Tetragonal Pb2SnCd2Se5 from first principles

Pb2SnCd2Se5 was modelled from Pb2SnHg2Se5 (I4mm; itself made from Pb4SnS5 by substitution) by replacing Hg by Cd.

How was it computed?
We optimised the atoms and lattice with plane-wave r2SCAN in VASP, keeping the symmetry. For comparison we relaxed it with PBEsol (VASP), the machine-learned potential PET-OMat-S and N12 (VASP).

Computing times, on virtual CPUs of a shared Intel Xeon server
Method | k-points | One run
r2SCAN (VASP) | 7×7×7 | 2.8 min on 8 CPUs
PBEsol (VASP) | 7×7×7 | 4.3 min on 1 CPU
N12 (VASP) | 7×7×7 | 4.2 min on 2 CPUs
TPSS (VASP) | 7×7×7 | 9.7 min on 2 CPUs
HSE06 (VASP) | 8×8×8 | 2 h on 16 CPUs
PET-OMat-S | n/a | under 1 s on 1 CPU
One run is the wall time to compute the 10-atom cell from scratch, at fixed geometry with those k-points, plus any analysis of its bands, orbitals and charges, which differs between methods. HSE06 (VASP) takes its exact exchange from every second k-point along each axis.

A machine-learned potential finds that this structure, once disturbed, distorts and gains at least 11 meV per atom. N12 is a nonseparable gradient functional of the Minnesota family, fitted to molecules and solids. The density of states is a broadened average over interpolated bands, and can be 20% or more from the value at the Fermi level itself.

Where are the atoms?
The crystal is tetragonal, I4mm (No. 107), with a = 4.251 Å, c = 29.633 Å. Its sites are Se 2a (0, 0, 0.5089), 2a (0, 0, 0.2986), 2a (0, 0, 0.8904), 2a (0, 0, 0.0986), 2a (0, 0, 0.6986); Sn 2a (0, 0, 0.0054); Cd 2a (0, 0, 0.6025), 2a (0, 0, 0.7982); Pb 2a (0, 0, 0.2003), 2a (0, 0, 0.3984).

What does the calculation predict?
Formation energy (eV/atom): r2SCAN gives −0.580, PBEsol gives −0.462, PET-OMat-S gives −0.480, N12 gives −0.389
Volume per atom (Å³): r2SCAN gives 26.78, PBEsol gives 25.65, PET-OMat-S gives 27.31, N12 gives 26.28
Density of states at E_F (states/eV per atom): r2SCAN gives 0.06, PBEsol gives 0.15, N12 gives 0.10

It has no band gap in r2SCAN.

What is known of its stability?
At 0 K, PET-OMat-S finds it unstable, with imaginary vibration at the zone centre (down to 36i cm⁻¹).